Relaxed structures: MgP2

In MgP2, a fraction x of the P atoms was replaced by As. Every composition used one cell of 12 atoms with 8 of these sites, and the atoms and the lattice relaxed.

MgP2 (Pna21), relaxed in PBEsol (VASP):
{"group": "Pna2_1", "cell": {"a": 9.856, "b": 5.355, "c": 5.204}, "sites": [["Mg", "4a", 0.1492, 0.8965, 0], ["P", "4a", 0.0052, 0.2706, 0.8572], ["P", "4a", 0.1218, 0.5527, 0.6565]]}

MgP2 (Pna21), relaxed in HSE06 (VASP):
{"group": "Pna2_1", "cell": {"a": 9.828, "b": 5.368, "c": 5.223}, "sites": [["Mg", "4a", 0.1483, 0.8995, 0.0004], ["P", "4a", 0.0047, 0.2736, 0.8562], ["P", "4a", 0.1213, 0.5548, 0.6572]]}

Mg4As3P5 (P1), relaxed in PBEsol (VASP):
12
Lattice="10.0134 0.0531 -0.0062 0.0291 5.4509 -0.0005 -0.0034 -0.0005 5.3544" pbc="T T T"
Mg 6.497 3.272 0.068
P 8.803 2.425 0.755
As 3.706 0.345 0.881
As 9.979 4.051 1.86
P 4.988 4.184 1.922
Mg 8.544 0.706 2.637
Mg 3.548 2.235 2.752
P 1.241 2.973 3.54
As 6.33 5.174 3.562
P 0.06 1.46 4.544
P 5.049 1.331 4.603
Mg 1.49 4.865 5.254

Mg4As3P5 (P1), relaxed in HSE06 (VASP):
12
Lattice="9.9901 0.047 -0.0035 0.0256 5.4646 -0.0004 -0.0019 -0.0004 5.3655" pbc="T T T"
Mg 6.475 3.265 0.065
P 8.784 2.416 0.771
As 3.708 0.353 0.882
As 9.962 4.035 1.866
P 4.976 4.207 1.918
Mg 8.536 0.675 2.649
Mg 3.543 2.249 2.755
P 1.232 2.997 3.557
As 6.303 5.174 3.568
P 5.036 1.316 4.604
P 0.053 1.482 4.553
Mg 1.476 4.899 5.276

MgAsP (Pna21), relaxed in r2SCAN (VASP):
{"group": "Pna2_1", "cell": {"a": 10.103, "b": 5.482, "c": 5.418}, "sites": [["As", "4a", 0.1283, 0.5579, 0.6585], ["Mg", "4a", 0.1396, 0.9021, 0.0034], ["P", "4a", 0.0041, 0.2665, 0.8518]]}

MgAsP (Pna21), relaxed in PBEsol (VASP):
{"group": "Pna2_1", "cell": {"a": 10.124, "b": 5.479, "c": 5.401}, "sites": [["As", "4a", 0.1284, 0.5577, 0.6578], ["Mg", "4a", 0.1401, 0.9006, 0.0036], ["P", "4a", 0.0046, 0.265, 0.8523]]}

Mg4As7P (P1), relaxed in PBEsol (VASP):
12
Lattice="10.232 -0.0017 0.0136 -0.0009 5.5722 0.0001 0.0074 0.0001 5.5424" pbc="T T T"
Mg 6.65 3.401 0.009
Mg 1.463 4.959 0.042
As 3.762 0.312 0.908
As 8.919 2.489 0.953
P 10.187 4.116 1.955
As 5.081 4.182 1.961
Mg 8.78 0.546 2.759
Mg 3.58 2.165 2.778
As 1.312 3.183 3.616
As 6.478 5.242 3.673
As 5.159 1.376 4.728
As 0.053 1.453 4.717

Mg4As7P (P1), relaxed in HSE06 (VASP):
12
Lattice="10.2107 0.0034 0.0102 0.0019 5.5867 -0.0001 0.0055 -0.0001 5.5444" pbc="T T T"
Mg 6.628 3.388 0.009
Mg 1.458 4.993 0.039
As 3.762 0.331 0.91
As 8.911 2.491 0.954
P 10.175 4.115 1.949
As 5.076 4.219 1.952
Mg 8.762 0.535 2.76
Mg 3.584 2.199 2.777
As 1.301 3.193 3.624
As 6.458 5.244 3.676
As 5.144 1.359 4.722
As 0.044 1.472 4.714

MgAs2 (Pna21), relaxed in PBEsol (VASP):
{"group": "Pna2_1", "cell": {"a": 10.273, "b": 5.604, "c": 5.59}, "sites": [["As", "4a", 0.0038, 0.2536, 0.851], ["As", "4a", 0.131, 0.5606, 0.6627], ["Mg", "4a", 0.1486, 0.8901, 0]]}

MgAs2 (Pna21), relaxed in HSE06 (VASP):
{"group": "Pna2_1", "cell": {"a": 10.251, "b": 5.621, "c": 5.59}, "sites": [["As", "4a", 0.0033, 0.2575, 0.8501], ["As", "4a", 0.1302, 0.5625, 0.6635], ["Mg", "4a", 0.1477, 0.8944, 0.0001]]}
